BaZnF5 (C2/c)

BaZnF5 was derived from SrZnF5 (C2/c) by replacing Sr by Ba.

How was it computed?
The geometry is from PBEsol (our DFT code, 420 eV cutoff) under symmetry constraints. Single-point runs followed with MS-PBEl (VASP). Values from the hybrid HSE06 (our DFT code) follow a separate relaxation.

Computing times, on virtual CPUs of a shared Intel Xeon server
Method | k-points | One run
PBEsol (our DFT code) | 6×6×4 | 3.3 min on 1 CPU
MS-PBEl (VASP) | 6×6×4 | not given
r2SCAN (our DFT code) | 6×6×4 | 3.3 min on 1 CPU
HSE06 (our DFT code) | 6×6×4 | 3.3 min on 6 CPUs
One run is the wall time to compute the 14-atom cell from scratch, at fixed geometry with those k-points, plus any analysis of its bands, orbitals and charges, which differs between methods.

HSE06 tends to make a metal's bands too wide and its moments too large, so a GGA is often nearer to measurement. MS-PBEl is a meta-GGA “made simple”, meant for molecules on metals. The density of states is a broadened average over interpolated bands, and can be 20% or more from the value at the Fermi level itself.

Where are the atoms?
data_BaZnF5
_symmetry_space_group_name_H-M 'C2/c'
_symmetry_Int_Tables_number 15
_cell_length_a 9.588
_cell_length_b 6.84
_cell_length_c 8.254
_cell_angle_alpha 90
_cell_angle_beta 115.38
_cell_angle_gamma 90
loop_
_atom_site_label
_atom_site_fract_x
_atom_site_fract_y
_atom_site_fract_z
F1 0 0.0607 0.25
F2 0.4854 0.2198 0.0235
F3 0.2127 0.0219 0.6076
Zn1 0 0 0
Ba1 0 0.4509 0.25

What does the calculation predict?
Formation energy (eV/atom): PBEsol gives −2.611, HSE06 gives −2.604
Volume per atom (Å³): PBEsol gives 17.47, HSE06 gives 17.95
Bulk modulus (GPa): PBEsol gives 49
Density of states within 0.4 eV of E_F (states/eV per atom): PBEsol gives 0.76, HSE06 gives 0.38, MS-PBEl gives 0.59

It has no band gap in PBEsol, and the states at the Fermi level are mainly F p and Zn d. It has none in HSE06 either. Local-orbital optB88-vdW in the program SIESTA disagrees on the density of states within 0.4 eV of E_F, giving 1.00 states/eV per atom. The machine-learned potential PET-MAD-S 1.6 has no result, as it relaxes the crystal to another structure.

What is known of its stability?
At 0 K, PBEsol finds no imaginary vibration at the zone centre, though r2SCAN in our DFT code finds it unstable, with imaginary vibration at the zone centre (down to 25i cm⁻¹).